Computed properties of CaCd3Se2Te2 (P3m1)

CaCd3Se2Te2 was derived from MgZn3Se2Te2 (P3m1; itself made from ZnSe by substitution) by replacing Zn by Cd, then replacing Mg by Ca.

Structure relaxed by r2SCAN in the program VASP. Relaxed separately: the hybrid HSE06 (VASP) and PBEsol (VASP).

Computing times, on virtual CPUs of a shared Intel Xeon server
Method | k-points | One run
r2SCAN (VASP) | 6×6×2 | not given
r2SCAN (GPAW) | 6×6×2 | 3.4 min on 2 CPUs
PBEsol (VASP) | 6×6×2 | not given
MS0 (VASP) | 6×6×2 | not given
HSE06 (VASP) | 4×4×1 | not given
One run is the wall time to compute the 8-atom cell from scratch, at fixed geometry with those k-points, plus any analysis of its bands, orbitals and charges, which differs between methods. Semilocal runs correct the energies, forces and stresses of HSE06 (VASP) for a coarse k-mesh, and a single run's time leaves them out.

Spin-orbit coupling is left out of the properties listed below, though the crystal holds Te. The HSE06 k-mesh is coarse, which can put its gap about 0.05 eV off.

The crystal is trigonal (P3m1). Its primitive cell in fractional coordinates:
a, b, c = 4.534, 4.534, 15.209 Å; α, β, γ = 90°, 90°, 120°
Ca 0.3333 0.6667 0.5028
Cd 0.3333 0.6667 0.0005
Cd 0.6667 0.3333 0.2248
Cd 0.6667 0.3333 0.7769
Se 0.3333 0.6667 0.1757
Se 0.6667 0.3333 0.9515
Te 0.6667 0.3333 0.4112
Te 0.3333 0.6667 0.7067

Ca has 4 Te at 2.97 to 3.10 Å.

Property | r2SCAN | HSE06 | PBEsol
Band gap (eV) | 1.08 | 1.46 | 0.58
Formation energy (eV/atom) | −0.874 | −0.867 | −0.661
Volume per atom (Å³) | 33.85 | 33.94 | 32.88
Harmonic-mean electron mass (m_e) | 0.156 | 0.160 | 0.110
Harmonic-mean hole mass (m_e) | 0.44 | 0.43 | 0.40
Highest TO phonon at Γ (cm⁻¹) | n/a | n/a | 230

In r2SCAN the gap is nearly direct; the valence edge is mainly Te p; the conduction edge is mainly Cd s and Se s.

At 0 K, r2SCAN finds it unstable against strain.